Relaxed structures: CoAsO4

In CoAsO4, one As atom in 4 was replaced by Ge or Sn. All runs used one cell of 24 atoms, in which the atoms and the lattice relaxed.

Ge substituting for As in CoAsO4 (Pnc2), 1 in 4, spin-polarized, relaxed in r2SCAN:
24
Lattice="4.7196 -4.2178 0 -4.7518 -4.2534 0 0.0161 4.2356 -5.251" pbc="T T T"
Co -0.016 -4.233 -5.243
Co 0 -0.002 -5.243
O -3.154 -1.041 -5.095
O 1.584 -1.01 -5.074
O -1.582 1.023 -5.095
O 3.152 1.028 -5.074
O 0.787 -3.255 -3.906
O -0.803 -0.98 -3.906
O 3.872 -0.958 -3.909
O 0.864 0.975 -3.909
Ge -2.368 -0.009 -3.665
As 2.368 0.009 -3.703
Co -0.008 -2.118 -2.666
Co -0.024 -6.353 -2.598
O -1.586 -3.139 -2.47
O 1.57 -1.096 -2.47
O 3.151 -3.095 -2.419
O -3.167 -1.14 -2.419
O -0.883 -5.379 -1.272
O -3.885 -3.11 -1.272
O 0.834 -3.078 -1.299
O -0.851 -1.157 -1.299
As -2.372 -2.135 -1.07
As 2.356 -2.101 -1.07

Ge substituting for As in CoAsO4 (Pnc2), 1 in 4, spin-polarized, relaxed in PBEsol:
24
Lattice="4.7209 -4.2255 0 -4.7484 -4.2559 0 0.0138 4.2407 -5.2574" pbc="T T T"
Co -0.015 -4.239 -5.253
Co 0.001 -0.002 -5.253
O -3.169 -1.039 -5.092
O 1.568 -1.012 -5.066
O -1.566 1.023 -5.092
O 3.167 1.027 -5.066
O 0.794 -3.248 -3.93
O -0.808 -0.993 -3.93
O 3.889 -0.981 -3.926
O 0.846 0.996 -3.926
Ge -2.367 -0.008 -3.664
As 2.367 0.008 -3.696
Co -0.007 -2.12 -2.668
Co -0.021 -6.361 -2.599
O -1.566 -3.147 -2.459
O 1.553 -1.093 -2.459
O 3.163 -3.095 -2.414
O -3.177 -1.146 -2.414
O -0.863 -5.368 -1.289
O -3.899 -3.129 -1.289
O 0.828 -3.108 -1.311
O -0.842 -1.133 -1.311
As -2.363 -2.133 -1.065
As 2.349 -2.108 -1.065

Ge substituting for As in CoAsO4 (Pnc2), 1 in 4, spin-polarized, relaxed in r2SCAN+rVV10:
24
Lattice="4.7106 -4.2038 0 -4.7417 -4.2381 0 0.0155 4.221 -5.2402" pbc="T T T"
Co -0.016 -4.219 -5.234
Co 0 -0.002 -5.234
O -3.149 -1.039 -5.083
O 1.58 -1.008 -5.062
O -1.577 1.022 -5.083
O 3.147 1.025 -5.062
O 0.787 -3.24 -3.9
O -0.802 -0.981 -3.9
O 3.865 -0.959 -3.902
O 0.861 0.976 -3.902
Ge -2.363 -0.009 -3.658
As 2.363 0.009 -3.693
Co -0.008 -2.11 -2.66
Co -0.023 -6.331 -2.594
O -1.582 -3.13 -2.464
O 1.566 -1.091 -2.464
O 3.146 -3.087 -2.413
O -3.162 -1.134 -2.413
O -0.879 -5.356 -1.271
O -3.878 -3.103 -1.271
O 0.832 -3.073 -1.297
O -0.848 -1.148 -1.297
As -2.367 -2.127 -1.067
As 2.352 -2.094 -1.067

Sn substituting for As in CoAsO4 (Pnc2), 1 in 4, spin-polarized, relaxed in r2SCAN:
24
Lattice="4.7556 -4.2674 0 -4.831 -4.3506 0 0.0377 4.309 -5.3205" pbc="T T T"
O -3.25 -1.098 -5.221
O -1.543 1.056 -5.221
O 1.633 -1.02 -5.142
O 3.16 1.061 -5.142
O 0.677 -3.262 -3.99
O -0.715 -1.047 -3.99
O 3.904 -0.937 -3.946
O 0.889 0.978 -3.946
As 2.397 0.021 -3.752
Sn -2.397 -0.021 -3.676
Co -0.019 -2.155 -2.721
Co -0.057 -6.464 -2.573
O -1.629 -3.181 -2.524
O 1.592 -1.128 -2.524
O 3.227 -3.077 -2.36
O -3.264 -1.232 -2.36
O -0.921 -5.466 -1.27
O -3.948 -3.194 -1.27
O 0.851 -3.125 -1.349
O -0.889 -1.184 -1.349
As -2.405 -2.205 -1.081
As 2.367 -2.104 -1.081
Co 0.017 -4.317 -0.014
Co 4.701 -4.26 -0.014

Sn substituting for As in CoAsO4 (Pnc2), 1 in 4, spin-polarized, relaxed in PBEsol:
24
Lattice="4.7591 -4.2738 0 -4.821 -4.3421 0 0.031 4.3079 -5.321" pbc="T T T"
O -3.269 -1.089 -5.21
O -1.521 1.054 -5.21
O 1.619 -1.024 -5.126
O 3.171 1.059 -5.126
O 0.694 -3.248 -4.024
O -0.725 -1.06 -4.024
O 3.923 -0.959 -3.96
O 0.867 0.993 -3.96
Sn -2.395 -0.017 -3.664
As 2.395 0.017 -3.738
Co -0.015 -2.154 -2.719
Co -0.046 -6.462 -2.567
O -1.604 -3.184 -2.508
O 1.573 -1.124 -2.508
O 3.237 -3.071 -2.352
O -3.268 -1.237 -2.352
O 0.846 -3.16 -1.359
O -0.877 -1.148 -1.359
O -0.889 -5.437 -1.292
O -3.963 -3.213 -1.292
As -2.382 -2.197 -1.072
As 2.351 -2.111 -1.072
Co 0.023 -4.324 -0.014
Co 4.705 -4.258 -0.014

Sn substituting for As in CoAsO4 (Pnc2), 1 in 4, spin-polarized, relaxed in r2SCAN+rVV10:
24
Lattice="4.7466 -4.2524 0 -4.8177 -4.3307 0 0.0355 4.2916 -5.308" pbc="T T T"
O -3.246 -1.094 -5.207
O -1.537 1.055 -5.207
O 1.629 -1.018 -5.127
O 3.153 1.057 -5.127
O 0.678 -3.246 -3.986
O -0.714 -1.045 -3.986
O 3.897 -0.94 -3.937
O 0.885 0.979 -3.937
Sn -2.391 -0.02 -3.669
As 2.391 0.02 -3.74
Co -0.018 -2.146 -2.713
Co -0.053 -6.437 -2.57
O -1.623 -3.168 -2.516
O 1.588 -1.124 -2.516
O 3.221 -3.069 -2.353
O -3.257 -1.223 -2.353
O -0.915 -5.438 -1.269
O -3.938 -3.184 -1.269
O 0.848 -3.119 -1.346
O -0.884 -1.173 -1.346
As -2.399 -2.194 -1.077
As 2.363 -2.097 -1.077
Co 0.019 -4.299 -0.015
Co 4.692 -4.245 -0.015
